Relaxed structures: W2ReS4Se2

Sheets with different numbers of layers were taken from layered W2ReS4Se2, stacked as in the bulk. Each sheet stands free in vacuum, and its atoms and in-plane lattice relaxed.

W2ReS4Se2 (Cm), relaxed in rVV10:
{"group": "Cm", "cell": {"a": 12.853, "b": 3.254, "c": 9.84, "beta": 122.09}, "sites": [["Re", "2a", 0.1587, 0.5, 0.3291], ["S", "2a", 0.1109, 0, 0.4703], ["S", "2a", 0.1615, 0.5, 0.0862], ["S", "2a", 0.2764, 0.5, 0.8055], ["S", "2a", 0.4392, 0, 0.1393], ["Se", "2a", 0.0107, 0, 0.7522], ["Se", "2a", 0.339, 0, 0.4118], ["W", "2a", 0.3322, 0, 0.6703], ["W", "2a", 0.4965, 0.5, 0.004]]}

A sheet of W2ReS4Se2 (Cm), 1 layer, relaxed in r2SCAN+D3(BJ):
9
Lattice="8.5046 -0.0194 0 -0.6211 3.2099 0 0 0 16.3669" pbc="T T F"
Se 3.601 0.697 6.601
Se 6.099 2.845 6.553
S 0.605 1.782 6.754
W 5.494 1.063 8.239
W 0.026 0.005 8.278
Re 2.379 2.125 8.274
S 3.625 0.701 9.715
S 0.604 1.782 9.817
S 6.059 2.838 9.765

A sheet of W2ReS4Se2 (Cm), 1 layer, relaxed in rVV10:
9
Lattice="8.5266 -0.0066 0 -0.6179 3.1934 0 0 0 16.3669" pbc="T T F"
Se 3.63 0.702 6.455
Se 6.113 2.839 6.507
S 0.619 1.776 6.725
W 5.453 1.055 8.237
W 0.033 0.006 8.294
Re 2.428 2.126 8.289
S 3.63 0.702 9.817
S 6.063 2.83 9.803
S 0.619 1.776 9.869

A sheet of W2ReS4Se2 (Cm), 2 layers, relaxed in r2SCAN+D3(BJ):
18
Lattice="8.4537 -0.0169 0 -0.6165 3.1861 0 0 0 22.724" pbc="T T F"
Se 3.576 0.692 6.598
Se 6.058 2.825 6.582
S 0.607 1.77 6.776
W 0.036 0.007 8.311
W 5.436 1.052 8.274
Re 2.374 2.112 8.313
S 3.596 0.696 9.788
S 6.023 2.818 9.801
S 0.598 1.768 9.865
Se 5.483 1.061 12.873
Se 2.392 2.116 12.886
S 0.03 0.006 13.065
Re 1.805 0.349 14.597
W 7.296 1.412 14.603
W 4.247 2.474 14.565
S 0.032 0.006 16.147
S 5.446 1.054 16.096
S 2.406 2.118 16.066

A sheet of W2ReS4Se2 (Cm), 2 layers, relaxed in rVV10:
18
Lattice="8.5529 -0.0031 0 -0.6185 3.1965 0 0 0 22.724" pbc="T T F"
Se 3.632 0.703 6.485
Se 6.132 2.845 6.49
S 0.619 1.778 6.708
W 5.501 1.064 8.233
W 0.027 0.005 8.276
Re 2.416 2.125 8.28
S 3.651 0.706 9.803
S 6.096 2.838 9.803
S 0.61 1.776 9.864
Se 5.546 1.073 12.867
Se 2.426 2.128 12.862
S 0.027 0.005 13.072
Re 1.819 0.352 14.648
W 4.295 2.489 14.608
W 7.377 1.427 14.651
S 0.026 0.005 16.23
S 5.508 1.066 16.175
S 2.443 2.131 16.154
